Relaxed structures: TaSn2Pt2Se10

One point defect at a time was put into TaSn2Pt2Se10: Ta-on-Pt antisite; F interstitial. The perfect cell has 45 atoms. Its lattice was held, and the atoms relaxed.

A neutral Ta-on-Pt antisite in TaSn2Pt2Se10 (P-3m1), 45-atom cell, relaxed in r2SCAN+D3(BJ):
45
Lattice="0 6.4404 0 -5.5775 -3.2202 0 0 0 29.4015" pbc="T T T"
Se -5.546 1.071 1.476
Se -1.827 1.056 1.463
Se -3.7 4.269 1.476
Pt -3.691 -0.015 2.763
Pt -5.553 3.207 2.779
Pt -1.832 3.206 2.763
Se -5.55 -1.082 4.071
Se -3.686 2.129 4.071
Se -1.837 5.349 4.071
Se -5.568 1.071 6.958
Se -1.848 1.068 6.958
Se -3.71 4.288 6.958
Sn -3.71 -0.003 8.566
Sn -5.57 3.217 8.569
Sn -1.851 3.217 8.566
Se -5.571 -1.075 10.172
Se -3.711 2.144 10.172
Se -1.854 5.364 10.172
Se -3.735 -2.137 13.126
Se -1.876 1.084 13.123
Se -0.017 4.304 13.12
Ta -3.739 0.013 14.652
Ta -0.019 0.009 14.651
Ta -1.871 3.23 14.652
Se -1.877 -1.062 16.178
Se -3.736 2.159 16.179
Se -0.017 2.157 16.181
Se -3.75 -2.121 19.137
Se -1.901 1.098 19.139
Se -0.038 4.308 19.137
Sn -3.754 0.022 20.748
Sn -0.039 0.023 20.731
Sn -1.896 3.241 20.748
Se -3.773 2.179 22.343
Se -1.887 -1.056 22.356
Se -0.029 2.162 22.356
Se -1.895 1.095 25.105
Se -5.485 1.034 25.434
Se -3.637 4.234 25.434
Pt -3.589 -0.018 26.735
Ta -0.276 0.16 26.711
Pt -1.778 3.119 26.735
Se -3.689 2.131 28.011
Se -5.45 -1.062 28.174
Se -1.805 5.252 28.174

A neutral Ta-on-Pt antisite in TaSn2Pt2Se10 (P-3m1), 45-atom cell, relaxed in rVV10:
45
Lattice="0 6.6011 0 -5.7168 -3.3006 0 0 0 28.8645" pbc="T T T"
Se -5.675 1.097 1.405
Se -1.868 1.079 1.385
Se -3.787 4.368 1.405
Pt -3.776 -0.02 2.708
Pt -5.685 3.283 2.726
Pt -1.87 3.282 2.708
Se -5.682 -1.114 4.037
Se -3.771 2.178 4.038
Se -1.875 5.479 4.037
Se -5.699 1.096 6.701
Se -1.885 1.091 6.7
Se -3.796 4.391 6.701
Sn -3.796 -0.006 8.352
Sn -5.702 3.295 8.36
Sn -1.891 3.295 8.352
Se -5.705 -1.101 9.996
Se -3.797 2.195 9.996
Se -1.896 5.495 9.996
Se -3.831 -2.186 12.841
Se -1.925 1.114 12.843
Se -0.02 4.415 12.84
Ta -3.835 0.015 14.381
Ta -0.018 0.013 14.379
Ta -1.925 3.314 14.381
Se -1.926 -1.085 15.917
Se -3.834 2.215 15.921
Se -0.021 2.213 15.919
Se -3.854 -2.164 18.768
Se -1.966 1.135 18.77
Se -0.054 4.419 18.768
Sn -3.861 0.03 20.421
Sn -0.057 0.032 20.392
Sn -1.958 3.327 20.421
Se -1.941 -1.08 22.072
Se -3.895 2.248 22.052
Se -0.036 2.22 22.072
Se -1.928 1.112 24.602
Se -5.619 1.072 24.947
Se -3.739 4.328 24.947
Ta -0.278 0.16 26.229
Pt -3.673 -0.023 26.267
Pt -1.818 3.19 26.267
Se -3.79 2.187 27.561
Se -5.585 -1.111 27.722
Se -1.831 5.391 27.721

A neutral F interstitial in TaSn2Pt2Se10 (P-3m1), 45-atom cell, relaxed in r2SCAN+D3(BJ):
46
Lattice="0 6.4404 0 -5.5775 -3.2202 0 0 0 29.4015" pbc="T T T"
Se -3.765 -2.152 1.305
Se -1.907 1.069 1.306
Se -0.048 4.288 1.306
Pt -3.765 -0.005 2.597
Pt -0.047 -0.005 2.596
Pt -1.906 3.215 2.597
Se -1.905 -1.077 3.904
Se -3.765 2.142 3.905
Se -0.046 2.142 3.905
Se -3.7 -2.136 6.814
Se -5.565 1.083 6.821
Se -1.845 1.089 6.814
Sn -5.56 -3.205 8.422
Sn -3.696 0.011 8.424
Sn -1.838 3.235 8.432
Se -5.547 -1.07 10.031
Se -1.841 -1.052 10.036
Se -3.69 2.166 10.026
Se -5.376 1.111 12.893
Se -1.802 1.349 13.174
Se -3.49 4.082 13.342
Ta -3.669 -0.132 14.386
Ta -0.199 -0.069 14.39
Ta -1.087 3.569 15.104
Se -5.135 -1.468 16.094
Se -4.631 1.509 16.138
Se -1.909 -0.624 16.189
F -2.365 2.849 16.337
Se -3.828 -2.196 19.398
Se -1.983 1.053 19.397
Se -0.143 4.246 19.419
Sn -3.836 -0.04 20.996
Sn -0.123 -0.033 20.999
Sn -1.984 3.182 21.031
Se -1.979 -1.096 22.622
Se -3.845 2.105 22.619
Se -0.107 2.106 22.62
Se -3.786 -2.161 25.522
Se -1.927 1.062 25.522
Se -0.07 4.28 25.522
Pt -3.786 -0.013 26.829
Pt -0.068 -0.013 26.829
Pt -1.927 3.207 26.831
Se -1.926 -1.085 28.121
Se -3.786 2.134 28.121
Se -0.066 2.134 28.121

A neutral F interstitial in TaSn2Pt2Se10 (P-3m1), 45-atom cell, relaxed in rVV10:
46
Lattice="0 6.6011 0 -5.7168 -3.3006 0 0 0 28.8645" pbc="T T T"
Se -3.857 -2.206 1.252
Se -1.952 1.096 1.252
Se -0.047 4.395 1.252
Pt -3.857 -0.005 2.563
Pt -0.046 -0.005 2.563
Pt -1.952 3.296 2.565
Se -1.951 -1.104 3.892
Se -3.858 2.195 3.892
Se -0.044 2.195 3.891
Se -3.802 -2.186 6.572
Se -1.903 1.124 6.569
Se 0 4.416 6.578
Sn -5.711 -3.278 8.224
Sn -3.799 0.017 8.225
Sn -1.892 3.322 8.241
Se -5.696 -1.091 9.874
Se -1.9 -1.064 9.878
Se -3.79 2.227 9.863
Se -5.558 1.159 12.624
Se -3.735 4.256 12.95
Se -1.873 1.486 12.964
Ta -3.718 -0.142 14.095
Ta -0.257 -0.05 14.124
Ta -1.027 3.626 14.876
Se -5.224 -1.515 15.869
Se -1.949 -0.705 15.944
Se -4.689 1.56 15.871
F -2.389 2.898 16.048
Se -2.019 1.075 19.013
Se -3.905 4.324 19.02
Se -0.15 4.335 19.047
Sn -3.92 -0.054 20.641
Sn -0.119 -0.046 20.656
Sn -2.024 3.249 20.708
Se -2.022 -1.125 22.331
Se -3.935 2.14 22.326
Se -0.091 2.146 22.326
Se -3.878 -2.22 24.994
Se -1.974 1.086 24.994
Se -0.072 4.382 24.993
Pt -3.88 -0.017 26.32
Pt -0.069 -0.017 26.321
Pt -1.974 3.284 26.325
Se -1.974 -1.115 27.634
Se -3.881 2.182 27.633
Se -0.066 2.183 27.633
